Computed properties of RuCo7 (P4/mmm)

RuCo7 was built from MnCo7 (P4/mmm; itself made from Ni3Fe by substitution) by replacing Mn by Ru.

How was it computed?
GPAW relaxed the cell in PBEsol, with GPAW's PBE PAW data sets, plane waves to 650 eV, Gaussian smearing of 0.1 eV. That geometry also served for LDA (VASP). A copy was also relaxed with the machine-learned potential SevenNet-l3i5.

Computing times, on virtual CPUs of a shared server
Method | k-points | One run
PBEsol (GPAW) | 12×12×6 | 6.3 min on 8 CPUs
LDA (VASP) | 12×12×6 | not given
SevenNet-l3i5 | n/a | 1.2 s on 1 CPU
One run is the wall time to compute the 8-atom cell from scratch, at fixed geometry with those k-points, plus any analysis of its bands, orbitals and charges, which differs between methods.

The density of states is a broadened average over interpolated bands, and can be 20% or more from the value at the Fermi level itself. The spins were started parallel, and another order may lie lower.

Where are the atoms?
The crystal is tetragonal (P4/mmm). Its primitive cell in extended XYZ format, in Å:
8
Lattice="3.5118 0 0 0 0 -3.5118 0 6.9677 0" pbc="T T T"
Ru 0 3.484 0
Co 0 0 0
Co 1.756 0 -1.756
Co 1.756 1.705 0
Co 0 1.705 -1.756
Co 1.756 3.484 -1.756
Co 1.756 5.263 0
Co 0 5.263 -1.756

What is known of its stability?
At 0 K, SevenNet-l3i5 finds no imaginary vibration in a supercell of 32 atoms. In PBEsol it is unstable against its elements.

What does the calculation predict?
Property | PBEsol | SevenNet-l3i5 | LDA
Formation energy (eV/atom) | 0.097 | 0.050 | n/a
Spin moment per atom (μB) | 1.16 | n/a | 1.03
Volume per atom (Å³) | 10.74 | 11.16 | n/a
Bulk modulus (GPa) | n/a | 160 | n/a
Density of states at E_F (states/eV per atom) | 1.44 | n/a | 1.53

It has no band gap in PBEsol, and the states at the Fermi level are mainly Co d.